Ta3W5 (Im-3m)

This crystal was built from Nb3W5 (Im-3m) by replacing Nb by Ta.

Method
Structure relaxed by r2SCAN in our DFT code. Relaxed separately: PBEsol (our DFT code) and the machine-learned potential PET-MAD-S 1.6.

Computing times, on virtual CPUs of a shared AMD EPYC server
Method | k-points | One run
r2SCAN (our DFT code) | 8×8×8 | 29 s on 1 CPU
PBEsol (our DFT code) | 8×8×8 | 15 s on 1 CPU
r2SCAN+SOC (VASP) | 8×8×8 | not given
HSE06 (our DFT code) | 7×7×7 | 32 s on 8 CPUs
HISS (our DFT code) | 7×7×7 | 33 s on 8 CPUs
PET-MAD-S 1.6 | n/a | under 1 s on 1 CPU
One run is the wall time to compute the 8-atom cell from scratch, at fixed geometry with those k-points, plus any analysis of its bands, orbitals and charges, which differs between methods.

The resistivity is only the part that phonons cause in a perfect, ordered crystal, by the Boltzmann equation with harmonic phonons and no thermal expansion. In tests, half of 74 compounds measured 1.1 to 2 times r2SCAN's value, or 1.2 to 2.1 times PBEsol's, in part from their defects. A quarter measured more, carbides often several times as much, and a few about a third less than was computed. Spin-orbit coupling is left out, and can matter with Ta or W: in tests with Ta, W, Re, Ir and Pt, leaving it out put the resistivity 4 to 36% low.

Structure
data_Ta3W5
_symmetry_space_group_name_H-M 'Im-3m'
_symmetry_Int_Tables_number 229
_cell_length_a 6.418
_cell_length_b 6.418
_cell_length_c 6.418
_cell_angle_alpha 90
_cell_angle_beta 90
_cell_angle_gamma 90
loop_
_atom_site_label
_atom_site_fract_x
_atom_site_fract_y
_atom_site_fract_z
Ta1 0 0 0.5
W1 0 0 0
W2 0.25 0.25 0.25

Stability
At 0 K, r2SCAN finds no imaginary vibration in a supercell of 64 atoms.

Properties
Method | Formation energy (eV/atom) | Volume per atom (Å³) | Resistivity from phonons at 300 K (mean over directions), in μΩ cm | Bulk modulus (GPa)
r2SCAN | −0.099 | 16.52 | 4.16 | n/a
PBEsol | −0.103 | 16.27 | 3.75 | 279
PET-MAD-S 1.6 | −0.079 | 16.62 | n/a | 197

It has no band gap in r2SCAN, and the states at the Fermi level are mainly W d and Ta d. It has none in HSE06 or HISS either.